Relaxed structures: GeSi5C2

Biaxial strain was applied to GeSi5C2 in the (0001) plane. Positive strain is tensile. Indices refer to the conventional cell of the ordered crystal (R3m). The atoms and the rest of the lattice relaxed, so that the only stress is the imposed one.

GeSi5C2 (R3m), relaxed in PBEsol (VASP):
{"group": "R3m", "cell": {"a": 3.298, "c": 36.588}, "sites": [["C", "3a", 0, 0, 0.1798], ["C", "3a", 0, 0, 0.4459], ["Ge", "3a", 0, 0, 0.3914], ["Si", "3a", 0, 0, 0.1277], ["Si", "3a", 0, 0, 0.6271], ["Si", "3a", 0, 0, 0.6894], ["Si", "3a", 0, 0, 0.8621], ["Si", "3a", 0, 0, 0.9266]]}

GeSi5C2 (R3m), -1% biaxial strain in the (0001) plane, relaxed in PBEsol (VASP):
{"group": "R3m", "cell": {"a": 3.266, "c": 36.727}, "sites": [["C", "3a", 0, 0, 0.554], ["C", "3a", 0, 0, 0.8203], ["Ge", "3a", 0, 0, 0.6083], ["Si", "3a", 0, 0, 0.0736], ["Si", "3a", 0, 0, 0.1379], ["Si", "3a", 0, 0, 0.3109], ["Si", "3a", 0, 0, 0.3728], ["Si", "3a", 0, 0, 0.8722]]}

GeSi5C2 (R3m), +1% biaxial strain in the (0001) plane, relaxed in PBEsol (VASP):
{"group": "R3m", "cell": {"a": 3.332, "c": 36.256}, "sites": [["C", "3a", 0, 0, 0.5543], ["C", "3a", 0, 0, 0.82], ["Ge", "3a", 0, 0, 0.6092], ["Si", "3a", 0, 0, 0.0726], ["Si", "3a", 0, 0, 0.1376], ["Si", "3a", 0, 0, 0.3105], ["Si", "3a", 0, 0, 0.3735], ["Si", "3a", 0, 0, 0.8724]]}

GeSi5C2 (R3m), +2% biaxial strain in the (0001) plane, relaxed in PBEsol (VASP):
{"group": "R3m", "cell": {"a": 3.365, "c": 35.916}, "sites": [["C", "3a", 0, 0, 0.1803], ["C", "3a", 0, 0, 0.4455], ["Ge", "3a", 0, 0, 0.3901], ["Si", "3a", 0, 0, 0.1275], ["Si", "3a", 0, 0, 0.626], ["Si", "3a", 0, 0, 0.6898], ["Si", "3a", 0, 0, 0.8626], ["Si", "3a", 0, 0, 0.9282]]}

GeSi5C2 (R3m), +2% biaxial strain in the (0001) plane, other dimensions held, relaxed in PBEsol (VASP):
{"group": "R3m", "cell": {"a": 3.365, "c": 36.574}, "sites": [["C", "3a", 0, 0, 0.18], ["C", "3a", 0, 0, 0.4455], ["Ge", "3a", 0, 0, 0.3904], ["Si", "3a", 0, 0, 0.1276], ["Si", "3a", 0, 0, 0.6263], ["Si", "3a", 0, 0, 0.6897], ["Si", "3a", 0, 0, 0.8626], ["Si", "3a", 0, 0, 0.928]]}
